Tetragonal AlPSe4 from first principles

AlPSe4 was built from AlPO4 (I-4) by replacing O by Se.

How was it computed?
The geometry is from PBEsol (GPAW, 800 eV cutoff) under symmetry constraints. Single-point runs followed with the hybrid PBE0 (VASP).

Computing times, on virtual CPUs of a shared Intel Xeon server
Method | k-points | One run
PBEsol (GPAW) | 5×5×5 | 67 s on 2 CPUs
SCAN (VASP) | 5×5×5 | not given
PBE0 (VASP) | 3×3×3 | not given
One run is the wall time to compute the 6-atom cell from scratch, at fixed geometry with those k-points, plus any analysis of its bands, orbitals and charges, which differs between methods.

An atom moved by 0.9 Å as the cell relaxed, so its bonds may not be those that it was built with. The PBE0 k-mesh misses a band edge, which was reached by a step of 0.77 eV along the PBEsol bands. The formation energy's elemental references include orthorhombic P. For the thermal conductivity, force constants were fitted to randomly displaced supercells, with k-meshes of their own, for the phonons' Boltzmann equation with three-phonon, four-phonon and isotope scattering. The crystal is perfect, ordered and at its 0 K volume, and conduction by electrons is left out. With PBEsol, half of 51 measured crystals came within a fifth and nine in ten within a factor of 1.7, not counting the softest and most anharmonic, for which no value is given. A learned potential lacks long-range dipole forces, and is typically 10 to 25% from DFT.

What does the calculation predict?
Band gap (eV): PBEsol gives 1.04, PBE0 gives 2.77
Formation energy (eV/atom): PBEsol gives −0.353
Volume per atom (Å³): PBEsol gives 25.43
Mean lattice thermal conductivity at 300 K (W/(m K)): PBEsol gives 2.13

In PBEsol the gap is indirect; the valence edge is mainly Se p; the conduction edge is mainly Se p and P s. The machine-learned potential PET-OMat-S disagrees on the volume per atom, giving 27.94 Å³.

What is known of its stability?
At 0 K, PBEsol finds no imaginary vibration at the zone centre.

Where are the atoms?
data_AlPSe4
_symmetry_space_group_name_H-M 'I-4'
_symmetry_Int_Tables_number 82
_cell_length_a 5.782
_cell_length_b 5.782
_cell_length_c 9.13
_cell_angle_alpha 90
_cell_angle_beta 90
_cell_angle_gamma 90
loop_
_atom_site_label
_atom_site_fract_x
_atom_site_fract_y
_atom_site_fract_z
Se1 0.2437 0.2809 0.1215
Al1 0 0 0
P1 0 0.5 0.25